Monoclinic HfZrPtS6 from first principles

This crystal was modelled from HfZrPtSe6 (Cm; itself made from PtSe2 by substitution) by replacing Se by S.

We optimised the atoms and lattice with plane-wave r2SCAN+rVV10 in our DFT code, keeping the symmetry. We then ran G0W0@HSE06 (VASP) on the result.

Computing times, on virtual CPUs of a shared AMD EPYC server
Method | k-points | One run
r2SCAN+rVV10 (our DFT code) | 7×7×3 | 2 min on 1 CPU
r2SCAN+rVV10 (VASP) | 7×7×3 | not given
r2SCAN+SOC (our DFT code) | 7×7×3 | 2.1 min on 2 CPUs
TASK (VASP) | 7×7×3 | not given
DD-RSH-CAM (VASP) | 4×4×2 | not given
HSE06 (VASP) | 4×4×2 | not given
G0W0@HSE06 (VASP) | 3×3×2 | not given
evGW0@r2SCAN (VASP) | 3×3×2 | not given
One run is the wall time to compute the 9-atom cell from scratch, at fixed geometry with those k-points, plus any analysis of its bands, orbitals and charges, which differs between methods. One run of DD-RSH-CAM (VASP) leaves out the run for its permittivity.

The G0W0@HSE06 gap is rough, as its basis and k-mesh aren't fully converged. Spin-orbit coupling is left out of the properties listed below, though the crystal holds Pt. The formation energy's elemental references include the S8 molecule.

The crystal is monoclinic (Cm). Its primitive cell in JSON:
{"lattice_angstrom": [[6.7168, -1.8066, -0.1202], [6.7168, 1.8066, -0.1202], [-2.1564, 0.0, 7.9656]], "species": ["S", "S", "S", "S", "S", "S", "Zr", "Hf", "Pt"], "fractional": [[0.1821, 0.1821, 0.1257], [0.8103, 0.8103, 0.8767], [0.5338, 0.5338, 0.819], [0.1401, 0.1401, 0.532], [0.8577, 0.8577, 0.4676], [0.4715, 0.4715, 0.1704], [0.3415, 0.3415, 0.6832], [0.665, 0.665, 0.3332], [0.998, 0.998, 0.9923]]}

Band gap (eV): r2SCAN+rVV10 gives 1.33, G0W0@HSE06 gives 2.19
Formation energy (eV/atom): r2SCAN+rVV10 gives −1.369
Volume per atom (Å³): r2SCAN+rVV10 gives 21.38

In r2SCAN+rVV10 the gap is indirect; the valence edge is mainly S p; the conduction edge is mainly S p and Pt d. The self-consistent evGW0@r2SCAN in the program VASP gives a band gap of 2.15 eV.